Monoclinic Cs2Hg2Se3 from first principles

This crystal was modelled from Cs2Hg2Te3 (C2/m) by replacing Te by Se.

HSE06: hybrid DFT (VASP), gave the structure
G0W0@r2SCAN: many-body GW (VASP), at the HSE06 geometry
r2SCAN: meta-GGA DFT (VASP), relaxed for itself

Computing times, on virtual CPUs of a shared Intel Xeon server
Method | k-points | One run
HSE06 (VASP) | 3×3×3 | 6 min on 6 CPUs
r2SCAN (VASP) | 6×6×6 | 5.6 min on 2 CPUs
r2SCAN+D3(BJ) (VASP) | 6×6×6 | 4.9 min on 2 CPUs
HLE17 (VASP) | 6×6×6 | 6.3 min on 2 CPUs
B1WC (VASP) | 3×3×3 | 98 s on 12 CPUs
G0W0@r2SCAN (VASP) | 3×3×3 | 14 min on 16 CPUs
evGW0@PBEsol (VASP) | 3×3×3 | 22 min on 16 CPUs
One run is the wall time to compute the 7-atom cell from scratch, at fixed geometry with those k-points, plus any analysis of its bands, orbitals and charges, which differs between methods. Semilocal runs correct the energies, forces and stresses of HSE06 (VASP) for a coarse k-mesh, and a single run's time leaves them out.

A machine-learned potential finds that this structure, once disturbed, distorts and gains at least 23 meV per atom. The G0W0@r2SCAN gap is rough, as its basis and k-mesh aren't fully converged. Spin-orbit coupling is left out of the properties listed below, though the crystal holds Hg. The HSE06 k-mesh is coarse, which can put its gap about 0.1 eV off.

Band gap (eV): HSE06 gives 1.12, G0W0@r2SCAN gives 1.28, r2SCAN gives 0.58
Formation energy (eV/atom): HSE06 gives −0.753, r2SCAN gives −0.780
Volume per atom (Å³): HSE06 gives 36.45, r2SCAN gives 36.16
Harmonic-mean electron mass (m_e): r2SCAN gives 0.205

In HSE06 the gap is direct; the valence edge is mainly Se p; the conduction edge is mainly Hg s, Se p and Se s. The self-consistent evGW0@PBEsol in the program VASP gives a band gap of 1.14 eV. HLE17 in the program VASP disagrees on the harmonic-mean electron mass, giving 0.328 m_e.

At 0 K, the machine-learned potential PET-OMAD-S finds it unstable, with imaginary vibration at the zone centre (down to 42i cm⁻¹).

The crystal is monoclinic (C2/m). Its primitive cell in extended XYZ format, in Å:
7
Lattice="0 -4.4979 0 -7.7572 2.249 -0.1013 -2.0992 2.249 -7.3408" pbc="T T T"
Se 0 0 0
Se -2.68 -2.249 -2.909
Se -7.177 2.249 -4.533
Cs -4.208 0 -5.715
Cs -5.649 0 -1.727
Hg -8.494 0 -5.182
Hg -1.363 0 -2.26